Relaxed structures: Pd5HgSe

In Pd5HgSe, one Se atom in 4 was replaced by Cl, Te or I. All runs used one cell of 28 atoms, in which the atoms and the lattice relaxed.

Cl substituting for Se in Pd5HgSe (P4/mmm), 1 in 4, relaxed in r2SCAN:
{"group": "I4/mmm", "cell": {"a": 8.066, "c": 14.318}, "sites": [["Cl", "2a", 0, 0, 0], ["Hg", "8f", 0.25, 0.25, 0.25], ["Pd", "4d", 0, 0.5, 0.25], ["Pd", "4e", 0, 0, 0.2505], ["Pd", "16n", 0, 0.2492, 0.3927], ["Pd", "16n", 0, 0.2536, 0.1106], ["Se", "2b", 0, 0, 0.5], ["Se", "4c", 0, 0.5, 0]]}

Cl substituting for Se in Pd5HgSe (P4/mmm), 1 in 4, relaxed in PBEsol:
{"group": "I4/mmm", "cell": {"a": 7.999, "c": 14.098}, "sites": [["Cl", "2a", 0, 0, 0], ["Hg", "8f", 0.25, 0.25, 0.25], ["Pd", "4d", 0, 0.5, 0.25], ["Pd", "4e", 0, 0, 0.2502], ["Pd", "16n", 0, 0.2495, 0.3935], ["Pd", "16n", 0, 0.2524, 0.1089], ["Se", "2b", 0, 0, 0.5], ["Se", "4c", 0, 0.5, 0]]}

Te substituting for Se in Pd5HgSe (P4/mmm), 1 in 4, relaxed in r2SCAN:
{"group": "I4/mmm", "cell": {"a": 8.111, "c": 14.333}, "sites": [["Hg", "8f", 0.25, 0.25, 0.25], ["Pd", "4d", 0, 0.5, 0.25], ["Pd", "4e", 0, 0, 0.2498], ["Pd", "16n", 0, 0.2488, 0.3926], ["Pd", "16n", 0, 0.2548, 0.1107], ["Se", "2b", 0, 0, 0.5], ["Se", "4c", 0, 0.5, 0], ["Te", "2a", 0, 0, 0]]}

Te substituting for Se in Pd5HgSe (P4/mmm), 1 in 4, relaxed in PBEsol:
{"group": "I4/mmm", "cell": {"a": 8.042, "c": 14.166}, "sites": [["Hg", "8f", 0.25, 0.25, 0.25], ["Pd", "4d", 0, 0.5, 0.25], ["Pd", "4e", 0, 0, 0.2502], ["Pd", "16n", 0, 0.2488, 0.3935], ["Pd", "16n", 0, 0.2553, 0.1102], ["Se", "2b", 0, 0, 0.5], ["Se", "4c", 0, 0.5, 0], ["Te", "2a", 0, 0, 0]]}

I substituting for Se in Pd5HgSe (P4/mmm), 1 in 4, relaxed in r2SCAN:
{"group": "I4/mmm", "cell": {"a": 8.125, "c": 14.376}, "sites": [["Hg", "8f", 0.25, 0.25, 0.25], ["I", "2a", 0, 0, 0], ["Pd", "4d", 0, 0.5, 0.25], ["Pd", "4e", 0, 0, 0.2514], ["Pd", "16n", 0, 0.2485, 0.3926], ["Pd", "16n", 0, 0.2573, 0.1131], ["Se", "2b", 0, 0, 0.5], ["Se", "4c", 0, 0.5, 0]]}

I substituting for Se in Pd5HgSe (P4/mmm), 1 in 4, relaxed in PBEsol:
{"group": "I4/mmm", "cell": {"a": 8.055, "c": 14.189}, "sites": [["Hg", "8f", 0.25, 0.25, 0.25], ["I", "2a", 0, 0, 0], ["Pd", "4d", 0, 0.5, 0.25], ["Pd", "4e", 0, 0, 0.2514], ["Pd", "16n", 0, 0.2487, 0.3935], ["Pd", "16n", 0, 0.2568, 0.1121], ["Se", "2b", 0, 0, 0.5], ["Se", "4c", 0, 0.5, 0]]}
